Relaxed structures: VRu2Si

In VRu2Si at 7.5 GPa, every Ru atom was replaced by Mn or Fe. Each began in the structure of VRu2Si, and the atoms and the lattice relaxed at 7.5 GPa within its symmetry.

VRu2Si (Fm-3m), at 7.5 GPa, spin-polarized, not the ground state, relaxed in OFR2 (VASP):
{"group": "Fm-3m", "cell": {"a": 5.838}, "sites": [["Ru", "8c", 0.25, 0.25, 0.25], ["Si", "4b", 0, 0, 0.5], ["V", "4a", 0, 0, 0]]}

VRu2Si (Fm-3m), at 7.5 GPa, spin-polarized, not the ground state, relaxed in r2SCAN+rVV10 (VASP):
{"group": "Fm-3m", "cell": {"a": 5.85}, "sites": [["Ru", "8c", 0.25, 0.25, 0.25], ["Si", "4b", 0, 0, 0.5], ["V", "4a", 0, 0, 0]]}

VRu2Si (Fm-3m), at 7.5 GPa, spin-polarized, not the ground state, relaxed in HISS (our DFT code):
{"group": "Fm-3m", "cell": {"a": 5.808}, "sites": [["Ru", "8c", 0.25, 0.25, 0.25], ["Si", "4b", 0, 0, 0.5], ["V", "4a", 0, 0, 0]]}

VMn2Si (Fm-3m), at 7.5 GPa, relaxed in r2SCAN (our DFT code):
{"group": "Fm-3m", "cell": {"a": 5.564}, "sites": [["Mn", "8c", 0.25, 0.25, 0.25], ["Si", "4b", 0, 0, 0.5], ["V", "4a", 0, 0, 0]]}

VMn2Si (Fm-3m), at 7.5 GPa, relaxed in PBEsol (our DFT code):
{"group": "Fm-3m", "cell": {"a": 5.547}, "sites": [["Mn", "8c", 0.25, 0.25, 0.25], ["Si", "4b", 0, 0, 0.5], ["V", "4a", 0, 0, 0]]}

VMn2Si (Fm-3m), at 7.5 GPa, relaxed in OFR2 (VASP):
{"group": "Fm-3m", "cell": {"a": 5.553}, "sites": [["Mn", "8c", 0.25, 0.25, 0.25], ["Si", "4b", 0, 0, 0.5], ["V", "4a", 0, 0, 0]]}

VMn2Si (Fm-3m), at 7.5 GPa, relaxed in r2SCAN+rVV10 (VASP):
{"group": "Fm-3m", "cell": {"a": 5.559}, "sites": [["Mn", "8c", 0.25, 0.25, 0.25], ["Si", "4b", 0, 0, 0.5], ["V", "4a", 0, 0, 0]]}

VMn2Si (Fm-3m), at 7.5 GPa, relaxed in HSE06 (our DFT code):
{"group": "Fm-3m", "cell": {"a": 5.536}, "sites": [["Mn", "8c", 0.25, 0.25, 0.25], ["Si", "4b", 0, 0, 0.5], ["V", "4a", 0, 0, 0]]}

VMn2Si (Fm-3m), at 7.5 GPa, relaxed in HISS (our DFT code):
{"group": "Fm-3m", "cell": {"a": 5.51}, "sites": [["Mn", "8c", 0.25, 0.25, 0.25], ["Si", "4b", 0, 0, 0.5], ["V", "4a", 0, 0, 0]]}

VFe2Si (Fm-3m), at 7.5 GPa, spin-polarized, relaxed in r2SCAN (our DFT code):
{"group": "Fm-3m", "cell": {"a": 5.533}, "sites": [["Fe", "8c", 0.25, 0.25, 0.25], ["Si", "4b", 0, 0, 0.5], ["V", "4a", 0, 0, 0]]}

VFe2Si (Fm-3m), at 7.5 GPa, spin-polarized, relaxed in PBEsol (our DFT code):
{"group": "Fm-3m", "cell": {"a": 5.509}, "sites": [["Fe", "8c", 0.25, 0.25, 0.25], ["Si", "4b", 0, 0, 0.5], ["V", "4a", 0, 0, 0]]}

VFe2Si (Fm-3m), at 7.5 GPa, spin-polarized, relaxed in LDA (GPAW):
{"group": "Fm-3m", "cell": {"a": 5.472}, "sites": [["Fe", "8c", 0.25, 0.25, 0.25], ["Si", "4b", 0, 0, 0.5], ["V", "4a", 0, 0, 0]]}

VFe2Si (Fm-3m), at 7.5 GPa, spin-polarized, relaxed in OFR2 (VASP):
{"group": "Fm-3m", "cell": {"a": 5.517}, "sites": [["Fe", "8c", 0.25, 0.25, 0.25], ["Si", "4b", 0, 0, 0.5], ["V", "4a", 0, 0, 0]]}

VFe2Si (Fm-3m), at 7.5 GPa, spin-polarized, relaxed in r2SCAN+rVV10 (VASP):
{"group": "Fm-3m", "cell": {"a": 5.529}, "sites": [["Fe", "8c", 0.25, 0.25, 0.25], ["Si", "4b", 0, 0, 0.5], ["V", "4a", 0, 0, 0]]}
